Relaxed structures: Ga5As2Sb3

In Ga5As2Sb3, every Ga atom was replaced by Al or In. Each began in the structure of Ga5As2Sb3, and the atoms and the lattice relaxed within its symmetry.

Ga5As2Sb3 (I-4m2), relaxed in LDA (CP2K):
{"group": "I-4m2", "cell": {"a": 4.173, "c": 29.276}, "sites": [["As", "4f", 0, 0.5, 0.0458], ["Ga", "2a", 0, 0, 0], ["Ga", "4e", 0, 0, 0.1972], ["Ga", "4e", 0, 0, 0.4082], ["Sb", "2c", 0, 0.5, 0.25], ["Sb", "4f", 0, 0.5, 0.6446]]}

Al5As2Sb3 (I-4m2), relaxed in r2SCAN (our DFT code):
{"group": "I-4m2", "cell": {"a": 4.233, "c": 29.801}, "sites": [["Al", "2b", 0, 0, 0.5], ["Al", "4e", 0, 0, 0.0905], ["Al", "4e", 0, 0, 0.3033], ["As", "4f", 0, 0.5, 0.545], ["Sb", "2d", 0, 0.5, 0.75], ["Sb", "4f", 0, 0.5, 0.1436]]}

Al5As2Sb3 (I-4m2), relaxed in PBEsol (our DFT code):
{"group": "I-4m2", "cell": {"a": 4.226, "c": 29.693}, "sites": [["Al", "2b", 0, 0, 0.5], ["Al", "4e", 0, 0, 0.0904], ["Al", "4e", 0, 0, 0.3033], ["As", "4f", 0, 0.5, 0.545], ["Sb", "2d", 0, 0.5, 0.75], ["Sb", "4f", 0, 0.5, 0.1436]]}

Al5As2Sb3 (I-4m2), relaxed in LDA (CP2K):
{"group": "I-4m2", "cell": {"a": 4.19, "c": 29.437}, "sites": [["Al", "2a", 0, 0, 0], ["Al", "4e", 0, 0, 0.1969], ["Al", "4e", 0, 0, 0.4092], ["As", "4f", 0, 0.5, 0.0452], ["Sb", "2c", 0, 0.5, 0.25], ["Sb", "4f", 0, 0.5, 0.6439]]}

In5As2Sb3 (I-4m2), relaxed in r2SCAN (our DFT code):
{"group": "I-4m2", "cell": {"a": 4.52, "c": 31.76}, "sites": [["As", "4f", 0, 0.5, 0.0457], ["In", "2a", 0, 0, 0], ["In", "4e", 0, 0, 0.1971], ["In", "4e", 0, 0, 0.4085], ["Sb", "2c", 0, 0.5, 0.25], ["Sb", "4f", 0, 0.5, 0.6444]]}

In5As2Sb3 (I-4m2), relaxed in PBEsol (our DFT code):
{"group": "I-4m2", "cell": {"a": 4.5, "c": 31.566}, "sites": [["As", "4f", 0, 0.5, 0.5457], ["In", "2b", 0, 0, 0.5], ["In", "4e", 0, 0, 0.0916], ["In", "4e", 0, 0, 0.3029], ["Sb", "2d", 0, 0.5, 0.75], ["Sb", "4f", 0, 0.5, 0.1444]]}

In5As2Sb3 (I-4m2), relaxed in LDA (CP2K):
{"group": "I-4m2", "cell": {"a": 4.466, "c": 31.304}, "sites": [["As", "4f", 0, 0.5, 0.0458], ["In", "2a", 0, 0, 0], ["In", "4e", 0, 0, 0.1972], ["In", "4e", 0, 0, 0.4082], ["Sb", "2c", 0, 0.5, 0.25], ["Sb", "4f", 0, 0.5, 0.6446]]}

Al5As2Sb3 (I-4m2), held on the lattice of Ga5As2Sb3, relaxed in r2SCAN (our DFT code):
{"group": "I-4m2", "cell": {"a": 4.214, "c": 29.633}, "sites": [["Al", "2a", 0, 0, 0], ["Al", "4e", 0, 0, 0.1967], ["Al", "4e", 0, 0, 0.4096], ["As", "4f", 0, 0.5, 0.045], ["Sb", "2c", 0, 0.5, 0.25], ["Sb", "4f", 0, 0.5, 0.6436]]}

Al5As2Sb3 (I-4m2), held on the lattice of Ga5As2Sb3, relaxed in PBEsol (our DFT code):
{"group": "I-4m2", "cell": {"a": 4.206, "c": 29.525}, "sites": [["Al", "2b", 0, 0, 0.5], ["Al", "4e", 0, 0, 0.0903], ["Al", "4e", 0, 0, 0.3033], ["As", "4f", 0, 0.5, 0.545], ["Sb", "2d", 0, 0.5, 0.75], ["Sb", "4f", 0, 0.5, 0.1435]]}

Al5As2Sb3 (I-4m2), held on the lattice of Ga5As2Sb3, relaxed in LDA (CP2K):
{"group": "I-4m2", "cell": {"a": 4.174, "c": 29.273}, "sites": [["Al", "2b", 0, 0, 0.5], ["Al", "4e", 0, 0, 0.0907], ["Al", "4e", 0, 0, 0.3032], ["As", "4f", 0, 0.5, 0.5452], ["Sb", "2d", 0, 0.5, 0.75], ["Sb", "4f", 0, 0.5, 0.1438]]}
